Relaxed structures: FeCl3

In FeCl3, one Fe atom in 8 (site 1 of 2) was replaced by Mn, Zn or Sn. All runs used one cell of 32 atoms, in which the atoms and the lattice relaxed.

FeCl3 (P1), spin-polarized, relaxed in rVV10:
32
Lattice="-5.7887 6.3736 -0.1855 -0.0871 -4.2678 8.6745 8.9692 6.9586 0.1663" pbc="T T T"
Fe -2.244 6.418 -0.046
Fe 1.446 6.564 0.042
Fe 5.135 6.711 0.13
Fe 8.825 6.857 0.218
Cl -4.115 6.194 1.269
Cl -0.426 6.34 1.357
Cl 3.264 6.487 1.445
Cl 6.953 6.633 1.533
Cl -2.175 3.168 1.867
Cl 3.105 9.981 1.945
Cl 1.515 3.315 1.955
Cl 5.204 3.461 2.043
Fe -2.242 3.615 3.973
Fe 1.448 3.761 4.061
Fe 5.137 3.907 4.149
Fe 3.038 10.427 4.052
Cl -2.32 5.727 4.384
Cl -0.221 -0.793 4.481
Cl 1.37 5.873 4.471
Cl 5.059 6.019 4.559
Cl -4.07 2.538 4.849
Cl -0.38 2.684 4.937
Cl 1.21 9.35 4.928
Cl 3.309 2.83 5.025
Cl -2.217 0.538 7.209
Cl 1.472 0.684 7.296
Cl 3.062 7.351 7.287
Cl 5.162 0.831 7.384
Cl -2.382 4.097 7.707
Cl -0.283 -2.422 7.805
Cl 1.307 4.244 7.795
Cl 4.997 4.39 7.883

Mn substituting for Fe (site 1 of 2) in FeCl3 (P1), 1 in 8, spin-polarized, relaxed in rVV10:
32
Lattice="-5.8234 6.5028 -0.1703 -0.1066 -4.3581 8.4705 8.9187 7.006 0.0932" pbc="T T T"
Fe -2.241 6.664 0.062
Fe 5.052 6.869 0.122
Fe 8.778 7.005 0.187
Mn 1.355 6.068 0.292
Cl -4.163 6.551 1.354
Cl 6.913 6.829 1.5
Cl 1.39 3.887 1.571
Cl -0.549 6.618 1.608
Cl 3.307 6.66 1.566
Cl -2.331 3.347 1.681
Cl 2.992 10.146 1.737
Cl 5.266 3.619 1.808
Fe -2.308 3.619 3.812
Fe 1.391 3.86 3.82
Fe 5.115 3.899 3.931
Fe 2.942 10.489 3.856
Cl -0.242 -0.92 4.402
Cl -2.344 5.688 4.383
Cl -0.365 2.603 4.536
Cl 5.037 5.966 4.511
Cl 3.217 2.725 4.552
Cl 1.347 5.834 4.629
Cl -4.107 2.5 4.679
Cl 1.113 9.369 4.691
Cl 1.513 0.525 6.963
Cl -2.181 0.677 7.124
Cl 3.013 7.482 7.135
Cl 5.083 0.883 7.179
Cl -2.399 4.211 7.533
Cl -0.336 -2.456 7.559
Cl 4.854 4.417 7.588
Cl 1.196 3.601 7.692

Zn substituting for Fe (site 1 of 2) in FeCl3 (P1), 1 in 8, spin-polarized, relaxed in rVV10:
32
Lattice="-5.6695 6.2171 -0.1878 -0.1304 -4.202 8.7319 9.0395 7.0156 0.2055" pbc="T T T"
Fe -2.122 6.369 0.017
Fe 5.174 6.684 0.207
Fe 8.875 6.899 0.268
Cl -4.011 6.098 1.284
Cl -0.363 6.297 1.387
Cl 3.346 6.471 1.509
Cl 7.01 6.651 1.584
Cl -2.096 3.089 1.866
Cl 3.275 9.92 1.996
Cl 1.584 3.326 2.057
Cl 5.309 3.49 2.109
Fe -2.153 3.545 3.97
Fe 3.201 10.366 4.099
Fe 1.519 3.777 4.166
Fe 5.204 3.938 4.21
Cl -2.246 5.649 4.391
Cl -0.28 -0.757 4.489
Cl 1.419 5.895 4.505
Cl 5.11 6.046 4.638
Cl -3.97 2.473 4.879
Cl -0.307 2.649 4.983
Cl 1.409 9.269 5.007
Cl 3.395 2.844 5.094
Cl -2.191 0.648 7.24
Cl 1.561 0.453 7.368
Cl 3.215 7.299 7.401
Cl 5.191 0.895 7.499
Cl 1.327 4.297 7.713
Cl -2.34 4.096 7.813
Cl -0.361 -2.384 7.856
Cl 5.047 4.39 7.951
Zn 1.44 2.287 8.602

Sn substituting for Fe (site 1 of 2) in FeCl3 (P1), 1 in 8, spin-polarized, relaxed in rVV10:
32
Lattice="-5.9388 6.4054 -0.1642 -0.0739 -4.2497 8.5817 9.1617 6.9599 0.1946" pbc="T T T"
Fe -2.434 6.506 -0.044
Fe 5.372 6.765 0.109
Fe 9.018 6.859 0.218
Sn 1.474 6.174 0.339
Cl -4.3 6.327 1.299
Cl -0.77 6.383 1.546
Cl 7.17 6.637 1.54
Cl 3.654 6.528 1.626
Cl -2.317 3.165 1.846
Cl 1.522 3.65 1.798
Cl 5.401 3.465 2.043
Cl 3.168 9.997 1.973
Fe -2.332 3.621 3.951
Fe 1.471 3.865 4.002
Fe 5.279 3.917 4.146
Fe 3.086 10.446 4.077
Cl -0.239 -0.799 4.419
Cl -2.441 5.733 4.369
Cl 1.4 5.973 4.457
Cl 5.246 6.026 4.577
Cl -4.182 2.572 4.826
Cl -0.367 2.758 4.805
Cl 3.342 2.89 4.889
Cl 1.22 9.39 4.922
Cl 1.468 0.544 7.007
Cl -2.267 0.616 7.158
Cl 5.267 0.863 7.301
Cl 3.137 7.368 7.254
Cl -2.425 4.205 7.627
Cl -0.31 -2.41 7.664
Cl 5.145 4.46 7.779
Cl 1.354 4.075 7.882
